Crystal record: Cs4Sb3As3 (Cm)

This crystal was derived from Cs4Sb3P3 (Cm; itself made from Cs2P3 by substitution) by replacing P by As.

Structure relaxed by PBE in the program VASP. Also run on that structure: the hybrid HSE06@PBE (GPAW) and r2SCAN (VASP). Relaxed separately: the machine-learned potential PET-OMat-S.

Computing times, on virtual CPUs of a shared server
Method | k-points | One run
PBE (VASP) | 4×4×3 | not given
r2SCAN (VASP) | 4×4×3 | not given
HSE06@PBE (GPAW) | 2×2×2 | 95 s on 4 CPUs
PET-OMat-S | n/a | under 1 s on 1 CPU
One run is the wall time to compute the 10-atom cell from scratch, at fixed geometry with those k-points, plus any analysis of its bands, orbitals and charges, which differs between methods.

In PBE, the conduction edge lies off the points of symmetry and was only roughly located, which at times puts the electron mass 10% or more off.

The crystal is monoclinic (Cm). Its primitive cell in extended XYZ format, in Å:
10
Lattice="5.0425 -5.5716 0.018 5.0425 5.5716 0.018 -5.013 0 8.4098" pbc="T T T"
As -2.873 0 7.162
As 2.256 0 1.156
As 5.181 0 5.896
Sb 7.703 0 1.418
Sb 2.805 0 7.014
Sb 0.123 0 2.681
Cs 2.566 -2.819 4.249
Cs 2.566 2.819 4.249
Cs 0.01 2.679 8.407
Cs 0.01 -2.679 8.407

At 0 K, PET-OMat-S finds no imaginary vibration in a supercell of 40 atoms.

Band gap (eV): PBE gives 0.38, HSE06@PBE gives 0.79, r2SCAN gives 0.58
Formation energy (eV/atom): PBE gives −0.418, PET-OMat-S gives −0.402
Volume per atom (Å³): PBE gives 47.35, PET-OMat-S gives 46.79
Bulk modulus (GPa): PET-OMat-S gives 10
Harmonic-mean electron mass (m_e): PBE gives 0.667
Harmonic-mean hole mass (m_e): PBE gives 0.51

In PBE the gap is nearly direct; the valence edge is mainly Sb p and As p; the conduction edge is mainly Sb p and As p.